Relaxed structures: Ag3Cu3Sn2

In Ag3Cu3Sn2, every Cu atom was replaced by Ni, Pd or Au. Each began in the structure of Ag3Cu3Sn2, and the atoms and the lattice relaxed within its symmetry.

Ag3Ni3Sn2 (P-6m2), relaxed in PBEsol (VASP):
{"group": "P-6m2", "cell": {"a": 5.657, "c": 4.413}, "sites": [["Ag", "3j", 0.5068, 0.0137, 0], ["Ni", "3k", 0.3154, 0.1577, 0.5], ["Sn", "1a", 0, 0, 0], ["Sn", "1d", "1/3", "2/3", 0.5]]}

Ag3Pd3Sn2 (P-6m2), relaxed in PBEsol (VASP):
{"group": "P-6m2", "cell": {"a": 5.789, "c": 4.618}, "sites": [["Ag", "3j", 0.5041, 0.0082, 0], ["Pd", "3k", 0.3297, 0.1648, 0.5], ["Sn", "1a", 0, 0, 0], ["Sn", "1d", "1/3", "2/3", 0.5]]}

Ag3Au3Sn2 (P-6m2), relaxed in r2SCAN (VASP):
{"group": "P-6m2", "cell": {"a": 6.068, "c": 4.761}, "sites": [["Ag", "3j", 0.5019, 0.0038, 0], ["Au", "3k", 0.3423, 0.1711, 0.5], ["Sn", "1a", 0, 0, 0], ["Sn", "1d", "1/3", "2/3", 0.5]]}

Ag3Au3Sn2 (P-6m2), relaxed in PBEsol (VASP):
{"group": "P-6m2", "cell": {"a": 5.983, "c": 4.728}, "sites": [["Ag", "3j", 0.5019, 0.0037, 0], ["Au", "3k", 0.3415, 0.1708, 0.5], ["Sn", "1a", 0, 0, 0], ["Sn", "1d", "1/3", "2/3", 0.5]]}

Ag3Au3Sn2 (P-6m2), held on the lattice of Ag3Cu3Sn2, relaxed in r2SCAN (VASP):
{"group": "P-6m2", "cell": {"a": 5.842, "c": 4.491}, "sites": [["Ag", "3j", 0.5006, 0.0011, 0], ["Au", "3k", 0.3386, 0.1693, 0.5], ["Sn", "1a", 0, 0, 0], ["Sn", "1d", "1/3", "2/3", 0.5]]}

Ag3Au3Sn2 (P-6m2), held on the lattice of Ag3Cu3Sn2, relaxed in PBEsol (VASP):
{"group": "P-6m2", "cell": {"a": 5.781, "c": 4.463}, "sites": [["Ag", "3j", 0.5006, 0.0012, 0], ["Au", "3k", 0.3386, 0.1693, 0.5], ["Sn", "1a", 0, 0, 0], ["Sn", "1d", "1/3", "2/3", 0.5]]}
